Relaxed structures: Ta2W3Mo2

One point defect at a time was put into Ta2W3Mo2: Mo-on-Ta antisite; W vacancy (next to 2 Mo, 4 Ta and 2 W). The perfect cell has 28 atoms. Its lattice was held, and the atoms relaxed.

Ta2W3Mo2 (C2/m), relaxed in PBEsol:
{"group": "C2/m", "cell": {"a": 9.533, "b": 4.485, "c": 5.282, "beta": 96.04}, "sites": [["Mo", "4i", 0.1415, 0, 0.5744], ["Ta", "4i", 0.0736, 0.5, 0.2828], ["W", "2a", 0, 0, 0], ["W", "4i", 0.2158, 0.5, 0.8524]]}

A neutral Mo-on-Ta antisite in Ta2W3Mo2 (C2/m), 28-atom cell, relaxed in r2SCAN (doubtful: the result may have an error that comes from the set-up or the analysis):
28
Lattice="-0.5555 4.5122 5.282 -0.5555 -4.5122 5.282 9.5847 0 -0.0061" pbc="T T T"
W 0 0 0.001
W 2.643 0 0.779
Ta 5.324 0 1.512
Mo 7.989 0 2.241
Mo 5.824 -2.258 3.03
Mo 1.058 0 3.039
Mo 5.824 2.258 3.03
Ta 8.48 -2.252 3.787
Mo 3.699 0 3.791
Ta 8.48 2.252 3.787
W 1.601 -2.255 4.5
W 6.367 0 4.492
W 1.601 2.255 4.5
W 4.23 -2.24 5.268
W -0.551 0 5.281
W 4.23 2.24 5.268
W 2.097 0 6.041
W 6.869 -2.257 6.06
W 6.869 2.257 6.06
Ta 0 -2.256 6.771
Ta 4.782 0 6.774
Ta 0 2.256 6.771
Mo 2.653 -2.266 7.532
Mo 7.438 0 7.518
Mo 2.653 2.266 7.532
Mo 0.482 0 8.319
Ta 3.132 0 9.072
W 5.829 0 9.779

A neutral Mo-on-Ta antisite in Ta2W3Mo2 (C2/m), 28-atom cell, relaxed in PBEsol (doubtful: the result may have an error that comes from the set-up or the analysis):
28
Lattice="-0.5525 4.485 5.2535 -0.5525 -4.485 5.2535 9.5326 0 -0.006" pbc="T T T"
W 0.001 0 0.001
W 2.631 0 0.773
Ta 5.294 0 1.505
Mo 7.944 0 2.232
Mo 5.793 -2.243 3.011
Mo 1.053 0 3.019
Mo 5.793 2.243 3.011
Ta 8.435 -2.238 3.763
Mo 3.679 0 3.766
Ta 8.435 2.238 3.763
W 1.591 -2.241 4.48
W 6.331 0 4.473
W 1.591 2.241 4.48
W 4.208 -2.228 5.24
W 4.208 2.228 5.24
W -0.548 0 5.253
W 6.835 -2.244 6.022
W 2.088 0 6.006
W 6.835 2.244 6.022
Ta -0.002 -2.242 6.74
Ta 4.754 0 6.738
Ta -0.002 2.242 6.74
Mo 2.635 -2.252 7.494
Mo 7.394 0 7.481
Mo 2.635 2.252 7.494
Mo 0.483 0 8.272
Ta 3.116 0 9.018
W 5.794 0 9.731

A neutral W vacancy (next to 2 Mo, 4 Ta and 2 W) in Ta2W3Mo2 (C2/m), 28-atom cell, relaxed in r2SCAN:
{"group": "C2/m", "cell": {"a": 10.622, "b": 9.024, "c": 9.585, "beta": 96.04}, "sites": [["Mo", "4i", 0.2108, 0, 0.86], ["Mo", "4i", 0.2119, 0.5, 0.8607], ["Mo", "8j", 0.2116, 0.2488, 0.3578], ["Ta", "4i", 0.1407, 0.5, 0.5739], ["Ta", "4i", 0.1416, 0, 0.5748], ["Ta", "8j", 0.1373, 0.2429, 0.0712], ["W", "2b", 0, 0.5, 0], ["W", "4h", 0, 0.2504, 0.5], ["W", "4i", 0.075, 0, 0.2806], ["W", "4i", 0.075, 0.5, 0.2813], ["W", "8j", 0.0751, 0.2485, 0.7833]]}

A neutral W vacancy (next to 2 Mo, 4 Ta and 2 W) in Ta2W3Mo2 (C2/m), 28-atom cell, relaxed in PBEsol:
{"group": "C2/m", "cell": {"a": 10.565, "b": 8.97, "c": 9.533, "beta": 96.04}, "sites": [["Mo", "4i", 0.2114, 0, 0.8598], ["Mo", "4i", 0.2121, 0.5, 0.8602], ["Mo", "8j", 0.212, 0.2488, 0.3576], ["Ta", "4i", 0.1412, 0.5, 0.5737], ["Ta", "4i", 0.1419, 0, 0.5746], ["Ta", "8j", 0.1377, 0.243, 0.0712], ["W", "2b", 0, 0.5, 0], ["W", "4h", 0, 0.2505, 0.5], ["W", "4i", 0.0745, 0, 0.2809], ["W", "4i", 0.0746, 0.5, 0.2815], ["W", "8j", 0.0748, 0.2487, 0.7835]]}
